CaCr3Ni4O12 (Im-3)

The starting structure is that of CaCo4Cu3O12 (Im-3), with Cu replaced by Cr, and Co replaced by Ni.

VASP relaxed the atoms and the lattice in PBE+U, with PBE PAW potentials (O, Ca_pv, Cr_pv, Ni_pv), a 520 eV cutoff, Gaussian smearing of 0.05 eV, U = 3.7 eV on Cr d, U = 6.2 eV on Ni d and 5×5×5 k-points along the computed cell's own vectors. r2SCAN was run once at that geometry, with no U, from the same starting spins. Its potential for Cr has the 3p shell in the core. The spins are collinear and spin–orbit coupling is left out, so no moment has an orbital part. An atom's moment is the part within a sphere round it, so the atoms' moments needn't add up to the cell's. In a test, such moments on V to Ni lay typically 0.2 to 0.4 μB from measured ordered moments. In a test, a search of spin orders like the one below ended with antiparallel spins for three in four known antiferromagnets, and with parallel ones for seven in eight ferromagnets.

Computing times, on virtual CPUs of a shared Intel Xeon server
Method | k-points | Work | Runs | Total CPU time
PBE+U (VASP) | 5×5×5 | 1 cell of 20 atoms, relaxed | 12 | 12 h
r2SCAN (VASP) | 5×5×5 | 1 cell of 20 atoms, fixed geometry | 1 | 36 min
A total includes any relaxation, mostly from another method's geometry, and further runs for band edges, spin states, other properties or references, whose cells and meshes can differ.

A machine-learned potential finds that the relaxed structure, once disturbed, distorts and gains about 88 meV per atom or more. In a metal, r2SCAN tends to overstate moments. The PBE+U formation energy is against the pure elements, each relaxed by the same method but with no U on Cr or Ni. It includes the fitted corrections of Wang et al. (2021) that the Materials Project uses: −0.687 eV for each O, −1.999 eV for each Cr and −2.541 eV for each Ni. In a test on known compounds, such values lay typically 0.05 eV per atom from measured enthalpies, and over 0.18 in one case of ten. It doesn't show whether the crystal is stable against other compounds.

The crystal is cubic (Im-3). Its 20-atom cell in extended XYZ format, in Å:
20
Lattice="-3.6817 3.6817 3.6817 3.6817 -3.6817 3.6817 3.6817 3.6817 -3.6817" pbc="T T T"
O 2.327 -1.381 3.682
O 1.355 5.063 0
O 2.327 1.381 3.682
O 0 1.355 5.063
O -1.381 3.682 2.327
O 2.3 0 1.355
O 0 1.355 2.3
O 5.063 0 1.355
O 1.355 2.3 0
O 3.682 2.327 -1.381
O 1.381 3.682 2.327
O 3.682 2.327 1.381
Ca 0 0 0
Cr 0 3.682 0
Cr 3.682 0 0
Cr 0 0 3.682
Ni 1.841 1.841 1.841
Ni 1.841 -1.841 1.841
Ni 1.841 1.841 -1.841
Ni -1.841 1.841 1.841

Spin moments in μB, in the same order of atoms:
PBE+U: −0.20 −0.20 −0.20 −0.20 −0.20 −0.20 −0.20 −0.20 −0.20 −0.20 −0.20 −0.20 0.01 2.92 2.92 2.92 1.40 1.40 1.40 1.40
r2SCAN: −0.08 −0.08 −0.08 −0.08 −0.08 −0.08 −0.08 −0.08 −0.08 −0.08 −0.08 −0.08 0.01 2.85 2.85 2.85 1.04 1.04 1.04 1.04

Net spin moment of the 20-atom cell: PBE+U gives 12.00 μB, r2SCAN gives 12.00 μB
Formation energy: PBE+U gives −1.563 eV/atom
Volume: PBE+U gives 9.98 Å³ per atom

In PBE+U the state given has parallel spins, and no gap or one of under 0.1 eV. Its spins started with sizes of 4 μB on Cr and 1 μB on Ni. The crystal was first relaxed from a start with parallel spins, and two other patterns of signs were then tried at that geometry. The first state is the one given. The nearest other had antiparallel spins that don't cancel, with a net moment of 2.68 μB for this cell, and lay 114 meV per atom of Cr or Ni above it. An order that wasn't tried may lie lower. The relaxation kept the symmetry of the atoms and their starting spins. Any distortions of under 0.02 Å were then averaged out.